Relaxed structures: Zr6AuAg

In Zr6AuAg, every Au atom was replaced by Cu, Zn or Cd. Each began in the structure of Zr6AuAg, and the atoms and the lattice relaxed within its symmetry.

Zr6AuAg (Pm-3), relaxed in LDA (Quantum ESPRESSO):
{"group": "Pm-3", "cell": {"a": 5.414}, "sites": [["Ag", "1a", 0, 0, 0], ["Au", "1b", 0.5, 0.5, 0.5], ["Zr", "6f", 0, 0.5, 0.2514]]}

Zr6AuAg (Pm-3), relaxed in MS1 (VASP):
{"group": "Pm-3", "cell": {"a": 5.516}, "sites": [["Ag", "1a", 0, 0, 0], ["Au", "1b", 0.5, 0.5, 0.5], ["Zr", "6f", 0, 0.5, 0.2518]]}

Zr6AuAg (Pm-3), relaxed in r2SCAN+SOC (our DFT code):
{"group": "Pm-3", "cell": {"a": 5.525}, "sites": [["Ag", "1a", 0, 0, 0], ["Au", "1b", 0.5, 0.5, 0.5], ["Zr", "6f", 0, 0.5, 0.2521]]}

Zr6AuAg (Pm-3), relaxed in HSE06 (our DFT code):
{"group": "Pm-3", "cell": {"a": 5.526}, "sites": [["Ag", "1a", 0, 0, 0], ["Au", "1b", 0.5, 0.5, 0.5], ["Zr", "6f", 0, 0.5, 0.2519]]}

Zr6CuAg (Pm-3), relaxed in PBEsol (our DFT code):
{"group": "Pm-3", "cell": {"a": 5.426}, "sites": [["Ag", "1a", 0, 0, 0], ["Cu", "1b", 0.5, 0.5, 0.5], ["Zr", "6f", 0, 0.5, 0.2534]]}

Zr6CuAg (Pm-3), relaxed in r2SCAN+SOC (our DFT code):
{"group": "Pm-3", "cell": {"a": 5.492}, "sites": [["Ag", "1a", 0, 0, 0], ["Cu", "1b", 0.5, 0.5, 0.5], ["Zr", "6f", 0, 0.5, 0.2536]]}

Zr6CuAg (Pm-3), relaxed in HSE06 (our DFT code):
{"group": "Pm-3", "cell": {"a": 5.501}, "sites": [["Ag", "1a", 0, 0, 0], ["Cu", "1b", 0.5, 0.5, 0.5], ["Zr", "6f", 0, 0.5, 0.2527]]}

Zr6ZnAg (Pm-3), relaxed in r2SCAN+SOC (our DFT code):
{"group": "Pm-3", "cell": {"a": 5.516}, "sites": [["Ag", "1a", 0, 0, 0], ["Zn", "1b", 0.5, 0.5, 0.5], ["Zr", "6f", 0, 0.5, 0.2508]]}

Zr6ZnAg (Pm-3), relaxed in HSE06 (our DFT code):
{"group": "Pm-3", "cell": {"a": 5.531}, "sites": [["Ag", "1a", 0, 0, 0], ["Zn", "1b", 0.5, 0.5, 0.5], ["Zr", "6f", 0, 0.5, 0.2498]]}

Zr6CdAg (Pm-3), relaxed in PBEsol (our DFT code):
{"group": "Pm-3", "cell": {"a": 5.509}, "sites": [["Ag", "1a", 0, 0, 0], ["Cd", "1b", 0.5, 0.5, 0.5], ["Zr", "6f", 0, 0.5, 0.2481]]}

Zr6CdAg (Pm-3), relaxed in LDA (Quantum ESPRESSO):
{"group": "Pm-3", "cell": {"a": 5.453}, "sites": [["Ag", "1a", 0, 0, 0], ["Cd", "1b", 0.5, 0.5, 0.5], ["Zr", "6f", 0, 0.5, 0.248]]}

Zr6CdAg (Pm-3), relaxed in MS1 (VASP):
{"group": "Pm-3", "cell": {"a": 5.569}, "sites": [["Ag", "1a", 0, 0, 0], ["Cd", "1b", 0.5, 0.5, 0.5], ["Zr", "6f", 0, 0.5, 0.248]]}

Zr6CdAg (Pm-3), relaxed in r2SCAN+SOC (our DFT code):
{"group": "Pm-3", "cell": {"a": 5.578}, "sites": [["Ag", "1a", 0, 0, 0], ["Cd", "1b", 0.5, 0.5, 0.5], ["Zr", "6f", 0, 0.5, 0.2479]]}

Zr6CdAg (Pm-3), relaxed in HSE06 (our DFT code):
{"group": "Pm-3", "cell": {"a": 5.586}, "sites": [["Ag", "1a", 0, 0, 0], ["Cd", "1b", 0.5, 0.5, 0.5], ["Zr", "6f", 0, 0.5, 0.2476]]}
